Relaxed structures: Y4SnSiS2

In Y4SnSiS2, every Y atom was replaced by Sc, Dy or Lu. Each began in the structure of Y4SnSiS2, and the atoms and the lattice relaxed within its symmetry.

Y4SnSiS2 (I-4m2), relaxed in PBEsol (our DFT code):
{"group": "I-4m2", "cell": {"a": 5.746, "c": 11.406}, "sites": [["S", "2a", 0, 0, 0], ["S", "2c", 0, 0.5, 0.25], ["Si", "2b", 0, 0, 0.5], ["Sn", "2d", 0, 0.5, 0.75], ["Y", "4e", 0, 0, 0.2482], ["Y", "4f", 0, 0.5, 0.0106]]}

Y4SnSiS2 (I-4m2), relaxed in MS-PBEl (VASP):
{"group": "I-4m2", "cell": {"a": 5.841, "c": 11.618}, "sites": [["S", "2a", 0, 0, 0], ["S", "2c", 0, 0.5, 0.25], ["Si", "2b", 0, 0, 0.5], ["Sn", "2d", 0, 0.5, 0.75], ["Y", "4e", 0, 0, 0.2509], ["Y", "4f", 0, 0.5, 0.0089]]}

Y4SnSiS2 (I-4m2), relaxed in rev-vdW-DF2 (CP2K):
{"group": "I-4m2", "cell": {"a": 5.8, "c": 11.519}, "sites": [["S", "2a", 0, 0, 0], ["S", "2c", 0, 0.5, 0.25], ["Si", "2b", 0, 0, 0.5], ["Sn", "2d", 0, 0.5, 0.75], ["Y", "4e", 0, 0, 0.2493], ["Y", "4f", 0, 0.5, 0.0105]]}

Sc4SnSiS2 (I-4m2), relaxed in r2SCAN (our DFT code):
{"group": "I-4m2", "cell": {"a": 5.496, "c": 10.868}, "sites": [["S", "2a", 0, 0, 0], ["S", "2c", 0, 0.5, 0.25], ["Sc", "4e", 0, 0, 0.2499], ["Sc", "4f", 0, 0.5, 0.0109], ["Si", "2b", 0, 0, 0.5], ["Sn", "2d", 0, 0.5, 0.75]]}

Sc4SnSiS2 (I-4m2), relaxed in HSE06 (our DFT code):
{"group": "I-4m2", "cell": {"a": 5.487, "c": 10.852}, "sites": [["S", "2a", 0, 0, 0], ["S", "2c", 0, 0.5, 0.25], ["Sc", "4e", 0, 0, 0.2505], ["Sc", "4f", 0, 0.5, 0.0108], ["Si", "2b", 0, 0, 0.5], ["Sn", "2d", 0, 0.5, 0.75]]}

Lu4SnSiS2 (I-4m2), relaxed in r2SCAN (our DFT code):
{"group": "I-4m2", "cell": {"a": 5.683, "c": 11.306}, "sites": [["Lu", "4e", 0, 0, 0.2521], ["Lu", "4f", 0, 0.5, 0.009], ["S", "2a", 0, 0, 0], ["S", "2c", 0, 0.5, 0.25], ["Si", "2b", 0, 0, 0.5], ["Sn", "2d", 0, 0.5, 0.75]]}

Lu4SnSiS2 (I-4m2), relaxed in MS-PBEl (VASP):
{"group": "I-4m2", "cell": {"a": 5.667, "c": 11.278}, "sites": [["Lu", "4e", 0, 0, 0.2507], ["Lu", "4f", 0, 0.5, 0.0086], ["S", "2a", 0, 0, 0], ["S", "2c", 0, 0.5, 0.25], ["Si", "2b", 0, 0, 0.5], ["Sn", "2d", 0, 0.5, 0.75]]}

Lu4SnSiS2 (I-4m2), relaxed in HSE06 (our DFT code):
{"group": "I-4m2", "cell": {"a": 5.71, "c": 11.369}, "sites": [["Lu", "4e", 0, 0, 0.2525], ["Lu", "4f", 0, 0.5, 0.0087], ["S", "2a", 0, 0, 0], ["S", "2c", 0, 0.5, 0.25], ["Si", "2b", 0, 0, 0.5], ["Sn", "2d", 0, 0.5, 0.75]]}

Lu4SnSiS2 (I-4m2), relaxed in rev-vdW-DF2 (CP2K):
{"group": "I-4m2", "cell": {"a": 5.659, "c": 11.198}, "sites": [["Lu", "4e", 0, 0, 0.2475], ["Lu", "4f", 0, 0.5, 0.0112], ["S", "2a", 0, 0, 0], ["S", "2c", 0, 0.5, 0.25], ["Si", "2b", 0, 0, 0.5], ["Sn", "2d", 0, 0.5, 0.75]]}

Lu4SnSiS2 (I-4m2), held on the lattice of Y4SnSiS2, relaxed in PBEsol (our DFT code):
{"group": "I-4m2", "cell": {"a": 5.746, "c": 11.406}, "sites": [["Lu", "4e", 0, 0, 0.2511], ["Lu", "4f", 0, 0.5, 0.0102], ["S", "2a", 0, 0, 0], ["S", "2c", 0, 0.5, 0.25], ["Si", "2b", 0, 0, 0.5], ["Sn", "2d", 0, 0.5, 0.75]]}

Lu4SnSiS2 (I-4m2), held on the lattice of Y4SnSiS2, relaxed in r2SCAN (our DFT code):
{"group": "I-4m2", "cell": {"a": 5.831, "c": 11.603}, "sites": [["Lu", "4e", 0, 0, 0.255], ["Lu", "4f", 0, 0.5, 0.0075], ["S", "2a", 0, 0, 0], ["S", "2c", 0, 0.5, 0.25], ["Si", "2b", 0, 0, 0.5], ["Sn", "2d", 0, 0.5, 0.75]]}

Lu4SnSiS2 (I-4m2), held on the lattice of Y4SnSiS2, relaxed in HSE06 (our DFT code):
{"group": "I-4m2", "cell": {"a": 5.818, "c": 11.575}, "sites": [["Lu", "4e", 0, 0, 0.2545], ["Lu", "4f", 0, 0.5, 0.0077], ["S", "2a", 0, 0, 0], ["S", "2c", 0, 0.5, 0.25], ["Si", "2b", 0, 0, 0.5], ["Sn", "2d", 0, 0.5, 0.75]]}
